Relaxed structures: Ta5Pt

In Ta5Pt, a fraction x of the Pt atoms was replaced by Ni. Every composition used one cell of 12 atoms with 2 of these sites, and the atoms and the lattice relaxed.

Ta5Pt (P2/m), relaxed in r2SCAN (our DFT code):
{"group": "P2/m", "cell": {"a": 3.347, "b": 4.609, "c": 6.975, "beta": 103.81}, "sites": [["Pt", "1e", 0.5, 0.5, 0], ["Ta", "1a", 0, 0, 0], ["Ta", "2m", 0.3336, 0, 0.6674], ["Ta", "2n", 0.1651, 0.5, 0.3297]]}

Ta5Pt (P2/m), relaxed in PBEsol (our DFT code):
{"group": "P2/m", "cell": {"a": 3.328, "b": 4.576, "c": 6.938, "beta": 103.83}, "sites": [["Pt", "1e", 0.5, 0.5, 0], ["Ta", "1a", 0, 0, 0], ["Ta", "2m", 0.3338, 0, 0.6675], ["Ta", "2n", 0.1649, 0.5, 0.3297]]}

Ta5Pt (P2/m), relaxed in SG4 (VASP):
{"group": "P2/m", "cell": {"a": 3.334, "b": 4.579, "c": 6.945, "beta": 103.83}, "sites": [["Pt", "1e", 0.5, 0.5, 0], ["Ta", "1a", 0, 0, 0], ["Ta", "2m", 0.3338, 0, 0.6675], ["Ta", "2n", 0.1648, 0.5, 0.3294]]}

Ta5Pt (P2/m), relaxed in HSE06 (our DFT code):
{"group": "P2/m", "cell": {"a": 3.337, "b": 4.617, "c": 6.975, "beta": 103.78}, "sites": [["Pt", "1e", 0.5, 0.5, 0], ["Ta", "1a", 0, 0, 0], ["Ta", "2m", 0.3334, 0, 0.6671], ["Ta", "2n", 0.1653, 0.5, 0.33]]}

Ta10NiPt (C2/m), relaxed in PBEsol (our DFT code):
{"group": "C2/m", "cell": {"a": 6.612, "b": 9.111, "c": 6.891, "beta": 103.77}, "sites": [["Ni", "2a", 0, 0, 0], ["Pt", "2b", 0, 0.5, 0], ["Ta", "4e", 0.25, 0.25, 0], ["Ta", "4i", 0.1641, 0, 0.6751], ["Ta", "4i", 0.1732, 0.5, 0.6744], ["Ta", "8j", 0.083, 0.2504, 0.3319]]}

Ta10NiPt (C2/m), relaxed in SG4 (VASP):
{"group": "C2/m", "cell": {"a": 6.625, "b": 9.122, "c": 6.899, "beta": 103.77}, "sites": [["Ni", "2a", 0, 0, 0], ["Pt", "2b", 0, 0.5, 0], ["Ta", "4e", 0.25, 0.25, 0], ["Ta", "4i", 0.1642, 0, 0.6752], ["Ta", "4i", 0.1731, 0.5, 0.6746], ["Ta", "8j", 0.0831, 0.2505, 0.3321]]}

Ta10NiPt (C2/m), relaxed in HSE06 (our DFT code):
{"group": "C2/m", "cell": {"a": 6.658, "b": 9.188, "c": 6.921, "beta": 103.77}, "sites": [["Ni", "2a", 0, 0, 0], ["Pt", "2b", 0, 0.5, 0], ["Ta", "4e", 0.25, 0.25, 0], ["Ta", "4i", 0.1639, 0, 0.675], ["Ta", "4i", 0.173, 0.5, 0.6746], ["Ta", "8j", 0.0834, 0.2506, 0.3327]]}

Ta5Ni (P2/m), relaxed in r2SCAN (our DFT code):
{"group": "P2/m", "cell": {"a": 3.323, "b": 4.561, "c": 6.847, "beta": 103.99}, "sites": [["Ni", "1e", 0.5, 0.5, 0], ["Ta", "1a", 0, 0, 0], ["Ta", "2m", 0.3341, 0, 0.6687], ["Ta", "2n", 0.1599, 0.5, 0.3192]]}

Ta5Ni (started in P2/m), relaxed in PBEsol (our DFT code):
{"group": "Cmmm", "cell": {"a": 3.3, "b": 13.234, "c": 4.523}, "sites": [["Ni", "2c", 0, 0.5, 0.5], ["Ta", "2a", 0, 0, 0], ["Ta", "4i", 0, 0.3344, 0], ["Ta", "4j", 0, 0.1597, 0.5]]}

Ta5Ni (P2/m), relaxed in SG4 (VASP):
{"group": "P2/m", "cell": {"a": 3.306, "b": 4.532, "c": 6.829, "beta": 103.99}, "sites": [["Ni", "1e", 0.5, 0.5, 0], ["Ta", "1a", 0, 0, 0], ["Ta", "2m", 0.3342, 0, 0.6687], ["Ta", "2n", 0.1599, 0.5, 0.3195]]}
